Crystal record: Pb2HgSn2Se5 (Imm2)

This crystal was derived from Pb2CdSn2Se5 (Imm2; itself made from PbSe by substitution) by replacing Cd by Hg.

Method
r2SCAN: meta-GGA DFT (our DFT code), gave the structure
PBEsol: plane-wave DFT (our DFT code), relaxed for itself
MACE-MPA-0: machine-learned potential, relaxed for itself

Computing times, on virtual CPUs of a shared AMD EPYC server
Method | k-points | One run
r2SCAN (our DFT code) | 7×7×7 | 1.7 min on 2 CPUs
r2SCAN (VASP) | 7×7×7 | not given
PBEsol (our DFT code) | 7×7×7 | 2.7 min on 1 CPU
r2SCAN+SOC (our DFT code) | 7×7×7 | 2.7 min on 6 CPUs
LAK (VASP) | 7×7×7 | not given
HSE03 (our DFT code) | 4×4×4 | 87 s on 4 CPUs
HSE06 (our DFT code) | 7×7×7 | 1.8 min on 16 CPUs
MACE-MPA-0 | n/a | under 1 s on 1 CPU
One run is the wall time to compute the 10-atom cell from scratch, at fixed geometry with those k-points, plus any analysis of its bands, orbitals and charges, which differs between methods.

The density of states is a broadened average over interpolated bands, and can be 20% or more from the value at the Fermi level itself.

Structure
The crystal is orthorhombic (Imm2). Its primitive cell in JSON:
{"lattice_angstrom": [[-4.2486, 0.0, 0.0], [0.0, 6.0913, 0.0], [2.1243, -3.0457, -10.6885]], "species": ["Se", "Se", "Se", "Se", "Se", "Hg", "Sn", "Sn", "Pb", "Pb"], "fractional": [[0.8076, 0.3076, 0.6152], [0.209, 0.709, 0.4181], [0.6015, 0.1015, 0.203], [0.0083, 0.5083, 0.0165], [0.3931, 0.8931, 0.7863], [0.7933, 0.7933, 0.5866], [0.3952, 0.3952, 0.7904], [0.5983, 0.5983, 0.1967], [0.9936, 0.9936, 0.9871], [0.2001, 0.2001, 0.4001]]}

Stability
At 0 K, MACE-MPA-0 finds it unstable, with imaginary vibration at the zone centre (down to 29i cm⁻¹).

Properties
Property | r2SCAN | PBEsol | MACE-MPA-0
Formation energy (eV/atom) | −0.449 | −0.400 | −0.417
Volume per atom (Å³) | 27.66 | 26.45 | 27.89
Density of states at E_F (states/eV per atom) | 0.10 | 0.17 | n/a

It has no band gap in r2SCAN.